Computed properties of SrPb3S4 (Cmmm)

The starting structure is a calculated one from the Alexandria database (agm003560044).

Structure relaxed by r2SCAN in our DFT code. Also run on that structure: the hybrid HSE06 (VASP). Relaxed separately: PBEsol (our DFT code) and the machine-learned potential PET-OMat-S.

Computing times, on virtual CPUs of a shared AMD EPYC server
Method | k-points | One run
r2SCAN (our DFT code) | 4×4×6 | 44 s on 1 CPU
PBEsol (our DFT code) | 4×4×6 | 25 s on 1 CPU
HLE17 (VASP) | 4×4×6 | not given
mBJ (VASP) | 4×4×6 | not given
HSE06 (VASP) | 2×2×4 | not given
RS-DDH (our DFT code) | 2×2×4 | 38 s on 1 CPU
PET-OMat-S | n/a | under 1 s on 1 CPU
One run is the wall time to compute the 8-atom cell from scratch, at fixed geometry with those k-points, plus any analysis of its bands, orbitals and charges, which differs between methods. One run of RS-DDH (our DFT code) leaves out the run for its permittivity.

Spin-orbit coupling is left out of the properties listed below, though the crystal holds Pb. The formation energy's elemental references include the S8 molecule.

Property | r2SCAN | HSE06 | PBEsol | PET-OMat-S
Band gap (eV) | 1.06 | 1.28 | 0.59 | n/a
Formation energy (eV/atom) | −1.138 | n/a | −0.972 | −0.951
Volume per atom (Å³) | 26.96 | n/a | 26.02 | 27.36
Bulk modulus (GPa) | n/a | n/a | 58 | 50
Shear modulus (GPa) | n/a | n/a | 31 | 28
Debye temperature from elasticity (K) | n/a | n/a | 242 | 229
Highest TO phonon at Γ (cm⁻¹) | 248 | n/a | 244 | 234

In r2SCAN the valence edge is mainly S p and Pb s; the conduction edge is mainly Pb p. HLE17 in the program VASP disagrees on the band gap, giving 1.63 eV.

At 0 K, r2SCAN finds no imaginary vibration at the zone centre.

The crystal is orthorhombic (Cmmm). Its primitive cell in extended XYZ format, in Å:
8
Lattice="4.243 -5.9955 0 4.243 5.9955 0 0 0 4.2393" pbc="T T T"
S 2.11 0 2.12
S 6.376 0 2.12
S 4.243 -3.006 0
S 4.243 3.006 0
Sr 0 0 0
Pb 4.243 0 0
Pb 2.121 2.998 2.12
Pb 2.121 -2.998 2.12

Sr has 6 S at 2.99 Å; Pb has 6 S at 3.00 to 3.01 Å.